Relaxed structures from a DFT study of Ti on In's site in InP (F-43m)

They can include metastable forms and reference structures, such as a clean host or a free molecule. Learned potentials proposed many of the starting structures, and made any amorphous part.

A periodic cell (In26P27Ti, charge +1), relaxed in DD-RSH-CAM:
54
Lattice="-8.8286 0 8.8286 0 8.8286 8.8286 -8.8286 8.8286 0" pbc="T T T"
In -2.93 2.937 0.026
In -5.88 5.889 0.019
In -2.945 0.035 2.945
In -0.022 2.941 2.93
In -5.885 2.953 2.945
In -8.814 5.888 2.949
In -2.947 5.895 2.948
P -4.414 4.417 4.416
P -7.357 7.365 4.414
P -10.291 10.298 4.422
In -5.883 0.035 5.883
In -8.809 2.936 5.901
In -2.942 2.953 5.883
In -11.768 5.89 5.889
In -5.883 5.895 5.88
In -0.019 5.891 5.881
In -8.825 8.83 5.895
In -2.931 8.83 5.899
In -5.889 11.774 5.889
P -7.36 4.424 7.358
P -10.301 7.357 7.356
P -4.417 7.365 7.357
P -13.232 10.298 7.362
P -7.355 10.302 7.356
P -10.293 13.238 7.362
In -5.897 2.94 8.801
In -8.829 5.9 8.828
In -2.947 5.89 8.806
In -11.761 8.831 8.83
In -5.896 8.832 8.827
In -8.827 11.765 8.829
Ti -8.822 17.599 8.835
P -16.291 10.215 10.19
P -10.245 16.256 10.239
P -10.297 4.425 10.299
P -13.24 7.365 10.301
P -7.356 7.357 10.302
P -10.301 10.302 10.302
P -4.423 10.298 10.296
P -13.247 13.236 10.294
P -7.361 13.24 10.298
In -5.89 5.89 11.767
In -14.724 8.832 11.761
In -8.831 8.832 11.762
In -11.769 11.774 11.767
P -10.3 7.366 13.242
P -13.24 10.303 13.245
P -7.363 10.299 13.237
P -16.189 13.236 13.239
P -13.242 16.187 13.243
P -10.296 13.233 13.251
P -13.235 13.234 16.191
P -16.242 16.256 16.246
P -10.187 10.204 16.306

A periodic cell (In26P27Ti, charge -1, net moment 2 μB), relaxed in DD-RSH-CAM:
54
Lattice="-8.8286 0 8.8286 0 8.8286 8.8286 -8.8286 8.8286 0" pbc="T T T"
P -4.414 4.417 4.415
P -7.353 7.357 4.403
P -10.301 10.304 4.408
In -2.94 2.947 5.887
In -5.889 5.898 5.887
In -8.828 8.833 5.874
P -7.353 4.411 7.353
P -10.3 7.357 7.357
P -4.404 7.358 7.355
P -13.248 10.304 7.355
P -7.355 10.3 7.356
P -10.3 13.249 7.356
In -8.828 5.88 8.828
In -11.783 8.833 8.828
In -5.875 8.833 8.829
In -8.828 11.783 8.83
Ti -8.824 17.619 8.833
In -14.736 11.757 8.851
In -11.76 14.73 8.854
P -10.303 4.412 10.304
P -13.252 7.357 10.304
P -7.356 7.357 10.302
P -16.222 10.273 10.262
P -10.301 10.299 10.303
P -4.406 10.303 10.304
P -13.247 13.238 10.294
P -7.354 13.25 10.304
P -10.279 16.205 10.279
In -17.633 11.758 11.749
In -11.769 5.898 11.769
In -8.828 8.834 11.784
In -14.732 8.868 11.752
In -11.777 11.781 11.776
In -5.888 11.773 11.77
In -14.709 14.714 11.777
In -8.857 14.728 11.761
In -11.753 17.637 11.754
P -13.242 10.299 13.244
P -16.191 13.238 13.239
P -10.294 13.237 13.249
P -13.241 16.195 13.244
P -10.302 7.358 13.254
P -7.354 10.304 13.253
In -11.753 8.867 14.734
In -14.709 11.781 14.71
In -8.855 11.755 14.738
In -17.63 14.73 14.726
In -11.776 14.713 14.71
In -14.73 17.636 14.732
P -10.26 10.268 16.226
P -13.236 13.236 16.193
P -16.205 16.206 16.207
In -11.748 11.755 17.633
In -14.725 14.728 17.63

A periodic cell (In26P27Ti, net moment 1 μB), relaxed in DD-RSH-CAM:
54
Lattice="-8.8286 0 8.8286 0 8.8286 8.8286 -8.8286 8.8286 0" pbc="T T T"
In -2.945 0.01 2.941
In -5.89 2.953 2.944
P -4.413 4.415 4.414
P -7.36 7.364 4.407
P -10.297 10.303 4.413
In -5.886 0.009 5.888
In -8.836 2.929 5.908
In -2.939 2.953 5.885
In -11.765 5.891 5.887
In -5.888 5.896 5.877
In -8.828 8.835 5.885
In -5.887 11.776 5.889
P -7.358 4.42 7.35
P -10.295 7.36 7.359
P -4.419 7.364 7.351
P -13.239 10.304 7.356
P -7.357 10.299 7.361
P -10.295 13.25 7.359
In -11.75 2.934 8.831
In -5.904 2.938 8.824
In -14.694 5.88 8.829
In -8.829 5.889 8.829
In -2.962 5.884 8.825
In -11.77 8.835 8.826
In -5.885 8.834 8.831
In -8.828 11.777 8.828
Ti -8.819 17.591 8.835
P -16.234 10.246 10.228
P -10.298 4.419 10.308
P -13.237 7.363 10.305
P -7.36 7.36 10.299
P -10.296 10.3 10.298
P -4.416 10.306 10.302
P -13.257 13.232 10.303
P -7.36 13.25 10.3
P -10.303 16.22 10.253
In -8.824 2.932 11.753
In -11.77 5.896 11.778
In -5.892 5.892 11.77
In -8.828 8.835 11.772
In -14.721 8.85 11.761
In -11.769 11.777 11.768
In -8.841 14.73 11.762
P -13.24 10.31 13.245
P -7.36 10.304 13.246
P -16.185 13.237 13.239
P -10.297 13.236 13.248
P -13.242 16.183 13.245
P -10.295 7.363 13.25
In -11.76 8.849 14.727
In -17.647 14.729 14.721
P -13.225 13.23 16.184
P -16.184 16.216 16.232
P -10.244 10.236 16.266

A periodic cell (In26P27Ti, charge -3, net moment 2 μB), relaxed in DD-RSH-CAM:
54
Lattice="-8.8286 0 8.8286 0 8.8286 8.8286 -8.8286 8.8286 0" pbc="T T T"
P -10.308 10.28 4.335
P -4.41 4.4 4.419
P -7.362 7.352 4.385
In -8.839 8.852 5.844
In -5.88 5.911 5.879
In -11.801 11.676 5.859
In -8.821 14.705 5.962
P -10.315 7.379 7.342
P -13.331 10.273 7.342
P -10.337 13.158 7.327
P -7.354 4.435 7.351
P -4.38 7.346 7.367
P -7.342 10.285 7.35
Ti -8.843 0.148 8.814
In -8.835 5.916 8.822
In -5.84 8.848 8.844
In -11.817 8.852 8.815
In -8.824 11.762 8.833
In -11.696 14.706 8.843
In -5.954 14.701 8.824
In -14.703 11.8 8.863
P -10.03 16.157 10.041
P -10.304 4.435 10.304
P -13.274 7.352 10.294
P -7.348 7.374 10.309
P -16.207 10.338 10.281
P -10.311 10.286 10.311
P -4.321 10.261 10.321
P -7.308 13.151 10.343
P -13.234 13.289 10.311
In -11.588 17.422 11.624
In -14.75 8.872 11.738
In -8.827 14.701 11.701
In -11.779 5.911 11.776
In -8.817 8.848 11.813
In -5.845 11.667 11.808
In -17.62 11.803 11.786
In -11.777 11.791 11.783
In -14.665 14.774 11.825
P -13.239 10.294 13.246
P -10.316 13.298 13.229
P -13.251 16.337 13.235
P -10.291 7.345 13.274
P -7.342 10.268 13.327
P -16.174 13.292 13.257
In -11.735 8.864 14.747
In -14.703 11.79 14.708
In -8.862 11.808 14.687
In -11.829 14.78 14.651
In -14.881 17.422 14.88
P -10.296 10.36 16.188
P -13.251 13.296 16.169
P -16.447 16.156 16.455
In -11.796 11.805 17.626

A periodic cell (In26P27Ti, charge -2, net moment 3 μB), relaxed in DD-RSH-CAM:
54
Lattice="-8.8286 0 8.8286 0 8.8286 8.8286 -8.8286 8.8286 0" pbc="T T T"
P -4.412 4.412 4.415
P -7.357 7.356 4.405
P -10.302 10.305 4.407
In -5.891 5.895 5.885
In -8.828 8.832 5.877
In -11.764 11.779 5.894
P -7.355 4.406 7.354
P -4.404 7.346 7.361
P -10.306 7.358 7.354
P -13.251 10.306 7.355
P -7.36 10.297 7.358
P -10.296 13.258 7.363
In -8.834 5.882 8.823
In -11.782 8.833 8.831
In -5.877 8.833 8.823
Ti -0.005 8.822 8.825
In -8.825 11.777 8.832
In -14.731 11.761 8.863
In -11.75 14.734 8.865
P -10.304 4.405 10.302
P -13.255 7.355 10.299
P -7.354 7.353 10.3
P -16.216 10.272 10.269
P -10.3 10.298 10.296
P -4.408 10.3 10.306
P -13.241 13.237 10.301
P -7.357 13.259 10.298
P -10.263 16.219 10.271
In -11.772 5.896 11.766
In -8.832 8.832 11.776
In -14.728 8.86 11.76
In -17.623 11.76 11.756
In -11.769 11.764 11.789
In -5.894 11.779 11.763
In -14.704 14.714 11.781
In -8.852 14.731 11.759
In -11.748 17.634 11.751
P -13.237 10.291 13.248
P -7.353 10.299 13.247
P -16.184 13.239 13.243
P -10.297 13.243 13.244
P -13.24 16.207 13.246
P -10.296 7.348 13.252
In -11.752 8.853 14.732
In -14.701 11.764 14.713
In -8.864 11.759 14.723
In -17.624 14.733 14.733
In -11.777 14.705 14.709
In -14.737 17.634 14.736
P -10.273 10.274 16.212
P -13.243 13.242 16.189
P -16.219 16.22 16.22
In -11.762 11.76 17.62
In -14.731 14.732 17.629
